SmCo4C4 (P42/nmc)

The starting structure is that of DyCo4B4 (P42/nmc), with Dy replaced by Sm, and B replaced by C.

Method
VASP relaxed the atoms and the lattice in PBE, with PBE PAW potentials (C, Co, Sm_3), a 520 eV cutoff, Gaussian smearing of 0.1 eV and 6×6×4 k-points along the computed cell's own vectors. The spins are collinear and spin–orbit coupling is left out, so no moment has an orbital part. An atom's moment is the part within a sphere round it, so the atoms' moments needn't add up to the cell's.

Computing times, on virtual CPUs of a shared Intel Xeon server
Method | k-points | Work | Runs | Total CPU time
PBE (VASP) | 6×6×4 | 1 cell of 18 atoms, relaxed | 5 | 56 min
A total includes any relaxation, mostly from another method's geometry, and further runs for band edges, spin states, other properties or references, whose cells and meshes can differ.

The 4f electrons of Sm are frozen in the core, as in Sm³⁺, so no computed moment includes theirs. By Hund's rules the free ion has 0.71 μB, from spin and orbit together, and a crystal's field can lower that. The PBE formation energy is against the pure elements, each relaxed by the same method, and has no fitted corrections. In a test on known compounds, such values lay typically 0.05 eV per atom from measured enthalpies, and over 0.18 in one case of ten.

Structure
The crystal is tetragonal (P42/nmc). Its 18-atom cell in POSCAR format:
SmCo4C4
1.0
4.8617 0 0
0 4.8617 0
0 0 7.1325
C Co Sm
8 8 2
Direct
0.8496 0.5 0.1496
0.1504 0.5 0.1496
0 0.3496 0.6496
0 0.6504 0.6496
0.6504 0 0.3504
0.3496 0 0.3504
0.5 0.1504 0.8504
0.5 0.8496 0.8504
0.2527 0.5 0.8564
0.7473 0.5 0.8564
0 0.7527 0.3564
0 0.2473 0.3564
0.2473 0 0.6436
0.7527 0 0.6436
0.5 0.7473 0.1436
0.5 0.2527 0.1436
0 0 0
0.5 0.5 0.5

Spin moments in μB, without the 4f electrons of Sm, in the same order of atoms:
PBE: 0.00 0.00 0.00 0.00 0.00 0.00 0.00 0.00 0.00 0.00 0.00 0.00 0.00 0.00 0.00 0.00 0.00 0.00

Results
Net spin moment of the 18-atom cell, without the 4f electrons of Sm: PBE gives 0.00 μB
Formation energy: PBE gives 0.180 eV/atom
Volume: PBE gives 9.37 Å³ per atom

In PBE the state given has no atom with a moment of 0.1 μB or more, and no gap or one of under 0.1 eV. Its spins started with sizes of 2.5 μB on Co. The crystal was first relaxed from a start with parallel spins, and two other patterns of signs were then tried at that geometry. Both ended with much the same moments as the first. An order that wasn't tried may lie lower. The relaxation kept the symmetry of the atoms and their starting spins. Any distortions of under 0.02 Å were then averaged out.

As the formation energy is positive, the crystal is unstable against its elements in this method.